Relaxed structures: Ti3Mn3InAs

In Ti3Mn3InAs, every As atom was replaced by P, Sb or Bi. Each began in the structure of Ti3Mn3InAs, and the atoms and the lattice relaxed within its symmetry.

Ti3Mn3InP (Amm2), held on the lattice of Ti3Mn3InAs, spin-polarized, relaxed in PBEsol (VASP) (doubtful):
{"group": "Amm2", "cell": {"a": 4.354, "b": 6.22, "c": 8.534}, "sites": [["In", "2a", 0, 0, 0.6761], ["Mn", "2b", 0.5, 0, 0.8786], ["Mn", "4d", 0, 0.2155, 0.3955], ["P", "2b", 0.5, 0, 0.3376], ["Ti", "2a", 0, 0, 0.1327], ["Ti", "4e", 0.5, 0.2487, 0.092]]}
